Relaxed structures: TiAl7

One point defect at a time was put into TiAl7: Al vacancy (next to 12 Al); Al-on-Ti antisite; O interstitial. The perfect cell has 32 atoms. Its lattice was held, and the atoms relaxed.

A neutral Al vacancy (next to 12 Al) in TiAl7 (Fm-3m), 32-atom cell, relaxed in r2SCAN:
{"group": "Pm-3m", "cell": {"a": 7.979}, "sites": [["Al", "3d", 0, 0, 0.5], ["Al", "12i", 0, 0.2503, 0.2503], ["Al", "12j", 0.251, 0.251, 0.5], ["Ti", "1a", 0, 0, 0], ["Ti", "3c", 0, 0.5, 0.5]]}

A neutral Al vacancy (next to 12 Al) in TiAl7 (Fm-3m), 32-atom cell, relaxed in PBEsol:
{"group": "Pm-3m", "cell": {"a": 7.989}, "sites": [["Al", "3d", 0, 0, 0.5], ["Al", "12i", 0, 0.2504, 0.2504], ["Al", "12j", 0.2515, 0.2515, 0.5], ["Ti", "1a", 0, 0, 0], ["Ti", "3c", 0, 0.5, 0.5]]}

A neutral Al-on-Ti antisite in TiAl7 (Fm-3m), 32-atom cell, relaxed in r2SCAN:
{"group": "Pm-3m", "cell": {"a": 7.979}, "sites": [["Al", "1a", 0, 0, 0], ["Al", "1b", 0.5, 0.5, 0.5], ["Al", "3d", 0, 0, 0.5], ["Al", "12i", 0, 0.2512, 0.2512], ["Al", "12j", 0.2516, 0.2516, 0.5], ["Ti", "3c", 0, 0.5, 0.5]]}

A neutral Al-on-Ti antisite in TiAl7 (Fm-3m), 32-atom cell, relaxed in PBEsol:
{"group": "Pm-3m", "cell": {"a": 7.989}, "sites": [["Al", "1a", 0, 0, 0], ["Al", "1b", 0.5, 0.5, 0.5], ["Al", "3d", 0, 0, 0.5], ["Al", "12i", 0, 0.2519, 0.2519], ["Al", "12j", 0.2517, 0.2517, 0.5], ["Ti", "3c", 0, 0.5, 0.5]]}

A neutral O interstitial in TiAl7 (Fm-3m), 32-atom cell, relaxed in r2SCAN:
{"group": "R3m", "cell": {"a": 11.284, "c": 13.82}, "sites": [["Al", "3a", 0, 0, 0.9971], ["Al", "9b", 0.0024, 0.5012, 0.9971], ["Al", "9b", 0.0832, 0.1663, 0.1613], ["Al", "9b", 0.0907, 0.1814, 0.6634], ["Al", "9b", 0.1676, 0.0838, 0.8326], ["Al", "9b", 0.1688, 0.0844, 0.3251], ["Al", "18c", 0.0011, 0.2487, 0.9967], ["Al", "18c", 0.0836, 0.4158, 0.1633], ["O", "3a", 0, 0, 0.6332], ["Ti", "3a", 0, 0, 0.4798], ["Ti", "9b", 0.0005, 0.5002, 0.4971]]}

A neutral O interstitial in TiAl7 (Fm-3m), 32-atom cell, relaxed in PBEsol:
{"group": "R3m", "cell": {"a": 11.299, "c": 13.838}, "sites": [["Al", "3a", 0, 0, 0.997], ["Al", "9b", 0.0015, 0.5007, 0.997], ["Al", "9b", 0.0832, 0.1663, 0.1614], ["Al", "9b", 0.0911, 0.1822, 0.6639], ["Al", "9b", 0.1672, 0.0836, 0.8322], ["Al", "9b", 0.1686, 0.0843, 0.3252], ["Al", "18c", 0.0014, 0.2485, 0.9967], ["Al", "18c", 0.0836, 0.4161, 0.1632], ["O", "3a", 0, 0, 0.6325], ["Ti", "3a", 0, 0, 0.48], ["Ti", "9b", 0.0003, 0.5001, 0.4973]]}
